Relaxed structures: PmPo

In PmPo, every Pm atom was replaced by Y, Eu or Lu. Each began in the structure of PmPo, and the atoms and the lattice relaxed within its symmetry.

PmPo (Fm-3m), relaxed in PBEsol (VASP):
{"group": "Fm-3m", "cell": {"a": 6.376}, "sites": [["Pm", "4a", 0, 0, 0], ["Po", "4b", 0, 0, 0.5]]}

PmPo (Fm-3m), relaxed in r2SCAN (VASP):
{"group": "Fm-3m", "cell": {"a": 6.467}, "sites": [["Pm", "4a", 0, 0, 0], ["Po", "4b", 0, 0, 0.5]]}

PmPo (Fm-3m), relaxed in HSE06 (VASP):
{"group": "Fm-3m", "cell": {"a": 6.4}, "sites": [["Pm", "4a", 0, 0, 0], ["Po", "4b", 0, 0, 0.5]]}

PmPo (Fm-3m), relaxed in vdW-DF (SIESTA):
{"group": "Fm-3m", "cell": {"a": 6.585}, "sites": [["Pm", "4a", 0, 0, 0], ["Po", "4b", 0, 0, 0.5]]}

YPo (Fm-3m), relaxed in PBEsol (VASP):
{"group": "Fm-3m", "cell": {"a": 6.25}, "sites": [["Po", "4b", 0, 0, 0.5], ["Y", "4a", 0, 0, 0]]}

YPo (Fm-3m), relaxed in OFR2 (VASP):
{"group": "Fm-3m", "cell": {"a": 6.261}, "sites": [["Po", "4b", 0, 0, 0.5], ["Y", "4a", 0, 0, 0]]}

EuPo (Fm-3m), spin-polarized, relaxed in PBEsol (VASP):
{"group": "Fm-3m", "cell": {"a": 6.544}, "sites": [["Eu", "4a", 0, 0, 0], ["Po", "4b", 0, 0, 0.5]]}

EuPo (Fm-3m), spin-polarized, relaxed in r2SCAN (VASP):
{"group": "Fm-3m", "cell": {"a": 6.706}, "sites": [["Eu", "4a", 0, 0, 0], ["Po", "4b", 0, 0, 0.5]]}

EuPo (Fm-3m), spin-polarized, relaxed in HSE06 (VASP):
{"group": "Fm-3m", "cell": {"a": 6.755}, "sites": [["Eu", "4a", 0, 0, 0], ["Po", "4b", 0, 0, 0.5]]}

LuPo (Fm-3m), relaxed in PBEsol (VASP):
{"group": "Fm-3m", "cell": {"a": 6.148}, "sites": [["Lu", "4a", 0, 0, 0], ["Po", "4b", 0, 0, 0.5]]}

LuPo (Fm-3m), relaxed in OFR2 (VASP):
{"group": "Fm-3m", "cell": {"a": 6.145}, "sites": [["Lu", "4a", 0, 0, 0], ["Po", "4b", 0, 0, 0.5]]}

LuPo (Fm-3m), relaxed in HSE06 (VASP):
{"group": "Fm-3m", "cell": {"a": 6.235}, "sites": [["Lu", "4a", 0, 0, 0], ["Po", "4b", 0, 0, 0.5]]}

LuPo (Fm-3m), relaxed in vdW-DF (SIESTA):
{"group": "Fm-3m", "cell": {"a": 6.383}, "sites": [["Lu", "4a", 0, 0, 0], ["Po", "4b", 0, 0, 0.5]]}
